CoSb2O4 (P42/mbc)

The starting structure is Materials Project mp-1193389.

Method
VASP relaxed the atoms and the lattice in PBE+U, with PBE PAW potentials (O, Co, Sb), a 520 eV cutoff, Gaussian smearing of 0.05 eV, U = 3.32 eV on Co d and 3×3×4 k-points along the computed cell's own vectors. r2SCAN was run once at that geometry, with no U, from the same starting spins. The spins are collinear and spin–orbit coupling is left out, so no moment has an orbital part. An atom's moment is the part within a sphere round it, so the atoms' moments needn't add up to the cell's. In a test, such moments on V to Ni lay typically 0.2 to 0.4 μB from measured ordered moments. In a test, a search of spin orders like the one below ended with antiparallel spins for three in four known antiferromagnets, and with parallel ones for seven in eight ferromagnets.

Computing times, on virtual CPUs of a shared Intel Xeon server
Method | k-points | Work | Runs | Total CPU time
PBE+U (VASP) | 3×3×4 | 1 cell of 28 atoms, relaxed | 6 | 2.7 h
r2SCAN (VASP) | 3×3×4 | 1 cell of 28 atoms, fixed geometry | 1 | 2.5 h
A total includes any relaxation, mostly from another method's geometry, and further runs for band edges, spin states, other properties or references, whose cells and meshes can differ.

The PBE+U formation energy is against the pure elements, each relaxed by the same method but with no U on Co. It includes the fitted corrections of Wang et al. (2021) that the Materials Project uses: −0.687 eV for each O and −1.638 eV for each Co. In a test on known compounds, such values lay typically 0.05 eV per atom from measured enthalpies, and over 0.18 in one case of ten. It doesn't show whether the crystal is stable against other compounds.

Results
Net spin moment of the 28-atom cell: PBE+U gives 0.00 μB, r2SCAN gives 0.00 μB
Formation energy: PBE+U gives −1.636 eV/atom
Volume: PBE+U gives 16.02 Å³ per atom

In PBE+U the state given has antiparallel spins that cancel, and a gap at the computed k-points. Its spins started with sizes of 4 μB on Co. The crystal was first relaxed from a start with parallel spins, and two other patterns of signs were then tried at that geometry. The lower lay 6 meV per atom of Co below the first state, so it was relaxed in its turn and is the one given. The first had parallel spins, with a net moment of 12.00 μB for this cell. So small a difference leaves the true order open. The relaxation kept the symmetry of the atoms and their starting spins. Any distortions of under 0.02 Å were then averaged out.

Structure
The crystal is tetragonal (P42/mbc). Its 28-atom cell in extended XYZ format, in Å:
28
Lattice="8.5705 0 0 0 8.5705 0 0 0 6.1061" pbc="T T T"
O 0.826 3.101 0
O 3.101 7.745 3.053
O 5.111 1.184 0
O 1.184 3.46 3.053
O 7.745 5.47 0
O 5.47 0.826 3.053
O 3.46 7.386 0
O 7.386 5.111 3.053
O 5.807 7.048 1.527
O 7.048 2.763 4.58
O 1.522 5.807 1.527
O 5.807 7.048 4.58
O 7.048 2.763 1.527
O 1.522 5.807 4.58
O 2.763 1.522 4.58
O 2.763 1.522 1.527
Co 4.285 0 4.58
Co 4.285 0 1.527
Co 0 4.285 1.527
Co 0 4.285 4.58
Sb 1.504 7.149 0
Sb 7.149 7.066 3.053
Sb 5.79 5.707 0
Sb 5.707 2.781 3.053
Sb 7.066 1.421 0
Sb 1.421 1.504 3.053
Sb 2.781 2.864 0
Sb 2.864 5.79 3.053

Spin moments in μB, in the same order of atoms:
PBE+U: −0.05 0.05 0.05 −0.05 −0.05 0.05 0.05 −0.05 0.02 −0.02 −0.02 0.02 −0.02 −0.02 0.02 0.02 2.72 2.72 −2.72 −2.72 0.00 0.00 0.00 0.00 0.00 0.00 0.00 0.00
r2SCAN: −0.09 0.09 0.09 −0.09 −0.09 0.09 0.09 −0.09 0.02 −0.02 −0.02 0.02 −0.02 −0.02 0.02 0.02 2.66 2.66 −2.66 −2.66 0.00 0.00 0.00 0.00 0.00 0.00 0.00 0.00

Experiment
The measured lattice constant a is 8.4934 Å at 300 K (De Laune et al., 2012), while PBE+U gives 8.571 Å. The measured lattice constant c is 5.92387 Å at 300 K (De Laune et al., 2012), while PBE+U gives 6.106 Å. The measured ordered moment of Co is 3.73 μB (quoted by Cumby, 2014; it includes the orbital moment), while PBE+U gives 2.72 μB.